Trigonal RbFeGaF6 from first principles

The starting structure is a calculated one from the Alexandria database (agm005087294).

Method
We optimised the atoms and lattice with plane-wave HSE06 in our DFT code, keeping the symmetry. We then ran PBEsol+SOC (VASP) on the result. For comparison we relaxed it with r2SCAN (our DFT code).

Computing times, on virtual CPUs of a shared AMD EPYC server
Method | k-points | One run
HSE06 (our DFT code) | 5×5×4 | 83 s on 4 CPUs
HSE06 (VASP) | 3×3×3 | not given
r2SCAN (our DFT code) | 5×5×4 | 58 s on 1 CPU
PBEsol+SOC (VASP) | 5×5×4 | not given
rSCAN (GPAW) | 5×5×4 | not given
mTASK (VASP) | 5×5×4 | not given
PBE0 (our DFT code) | 3×3×2 | 65 s on 1 CPU
PBEsol+DMFT (w2dynamics) | 8×8×6 | not given
One run is the wall time to compute the 9-atom cell from scratch, at fixed geometry with those k-points, plus any analysis of its bands, orbitals and charges, which differs between methods. Semilocal runs correct the energies, forces and stresses of HSE06 (VASP) for a coarse k-mesh, and a single run's time leaves them out. DMFT's k-points and times are for primitive cells, which can have fewer atoms, and one run covers its bands and all the iterations of its loop.

Bulk RbFeGaF6 was computed with parallel spins. At its relaxed geometry under PBEsol, the lower of two antiparallel starts ends within 15 meV per magnetic atom, so the true order is left open.

Properties
Property | Method and value
Band gap (eV) | HSE06 gives 3.55, r2SCAN gives 1.11, PBEsol+SOC gives 0.08
Formation energy (eV/atom) | HSE06 gives −2.804, r2SCAN gives −2.789
Spin moment per atom (μB) | HSE06 gives 0.44, r2SCAN gives 0.44, PBEsol+SOC gives 0.44
Volume per atom (Å³) | HSE06 gives 16.98, r2SCAN gives 16.61

In HSE06 the valence edge is mainly Fe d; the conduction edge is mainly Ga s, F s and Fe s. Local-orbital LDA in the program CP2K has no result, as it didn't converge within the allowed steps. Dynamical mean-field theory (PBEsol+DMFT in w2dynamics; U = 7.2 eV and J = 0.82 eV on Fe d; a static U of 12 eV on F p) describes the paramagnet at 600 K. Such results depend on U and J, and a gap is typically 0.6 eV off. The paramagnet is an insulator, whose states are 97% Fe d just below the gap and 3% just above. It has a gap of about 4.5 eV and unscreened d moments of up to 3.9 μB.

Stability
At 0 K, PBEsol in our DFT code finds it unstable, with imaginary vibration at the zone centre (down to 101i cm⁻¹).

Structure
The crystal is trigonal (P312). Its primitive cell in POSCAR format:
RbFeGaF6
1.0
0 4.6833 2.7039
0 -4.6833 2.7039
6.0327 0 0
F Fe Ga Rb
6 1 1 1
Direct
0.3945 0.0251 0.6761
0.9749 0.3694 0.6761
0.6306 0.6056 0.6761
0.9749 0.6056 0.3239
0.6306 0.0251 0.3239
0.3945 0.3694 0.3239
0.3333 0.6667 0.5
0.6667 0.3333 0.5
0 0 0